Relaxed structures: V3B4

Hydrostatic pressure was applied to V3B4. The atoms and the lattice relaxed at each pressure.

V3B4 (Immm), relaxed in r2SCAN-L (VASP):
{"group": "Immm", "cell": {"a": 2.97, "b": 3.037, "c": 13.168}, "sites": [["B", "4i", 0, 0, 0.4345], ["B", "4j", 0, 0.5, 0.1365], ["V", "2a", 0, 0, 0], ["V", "4j", 0, 0.5, 0.3124]]}

V3B4 (Immm), at 2 GPa, relaxed in r2SCAN (VASP):
{"group": "Immm", "cell": {"a": 2.964, "b": 3.021, "c": 13.136}, "sites": [["B", "4i", 0, 0, 0.4345], ["B", "4j", 0, 0.5, 0.1367], ["V", "2a", 0, 0, 0], ["V", "4j", 0, 0.5, 0.3124]]}

V3B4 (Immm), at 2 GPa, relaxed in PBEsol (VASP):
{"group": "Immm", "cell": {"a": 2.955, "b": 2.998, "c": 13.099}, "sites": [["B", "4i", 0, 0, 0.4344], ["B", "4j", 0, 0.5, 0.1369], ["V", "2a", 0, 0, 0], ["V", "4j", 0, 0.5, 0.3123]]}

V3B4 (Immm), at 2 GPa, relaxed in r2SCAN-L (VASP):
{"group": "Immm", "cell": {"a": 2.964, "b": 3.029, "c": 13.14}, "sites": [["B", "4i", 0, 0, 0.4345], ["B", "4j", 0, 0.5, 0.1365], ["V", "2a", 0, 0, 0], ["V", "4j", 0, 0.5, 0.3123]]}

V3B4 (Immm), at 4 GPa, relaxed in r2SCAN (VASP):
{"group": "Immm", "cell": {"a": 2.958, "b": 3.013, "c": 13.11}, "sites": [["B", "4i", 0, 0, 0.4345], ["B", "4j", 0, 0.5, 0.1368], ["V", "2a", 0, 0, 0], ["V", "4j", 0, 0.5, 0.3123]]}

V3B4 (Immm), at 4 GPa, relaxed in PBEsol (VASP):
{"group": "Immm", "cell": {"a": 2.949, "b": 2.991, "c": 13.073}, "sites": [["B", "4i", 0, 0, 0.4344], ["B", "4j", 0, 0.5, 0.137], ["V", "2a", 0, 0, 0], ["V", "4j", 0, 0.5, 0.3122]]}

V3B4 (Immm), at 4 GPa, relaxed in r2SCAN-L (VASP):
{"group": "Immm", "cell": {"a": 2.958, "b": 3.02, "c": 13.113}, "sites": [["B", "4i", 0, 0, 0.4345], ["B", "4j", 0, 0.5, 0.1366], ["V", "2a", 0, 0, 0], ["V", "4j", 0, 0.5, 0.3123]]}

V3B4 (Immm), at 6 GPa, relaxed in r2SCAN (VASP):
{"group": "Immm", "cell": {"a": 2.952, "b": 3.005, "c": 13.085}, "sites": [["B", "4i", 0, 0, 0.4345], ["B", "4j", 0, 0.5, 0.1368], ["V", "2a", 0, 0, 0], ["V", "4j", 0, 0.5, 0.3123]]}

V3B4 (Immm), at 6 GPa, relaxed in PBEsol (VASP):
{"group": "Immm", "cell": {"a": 2.943, "b": 2.983, "c": 13.048}, "sites": [["B", "4i", 0, 0, 0.4344], ["B", "4j", 0, 0.5, 0.137], ["V", "2a", 0, 0, 0], ["V", "4j", 0, 0.5, 0.3122]]}

V3B4 (Immm), at 6 GPa, relaxed in r2SCAN-L (VASP):
{"group": "Immm", "cell": {"a": 2.952, "b": 3.013, "c": 13.087}, "sites": [["B", "4i", 0, 0, 0.4345], ["B", "4j", 0, 0.5, 0.1366], ["V", "2a", 0, 0, 0], ["V", "4j", 0, 0.5, 0.3122]]}
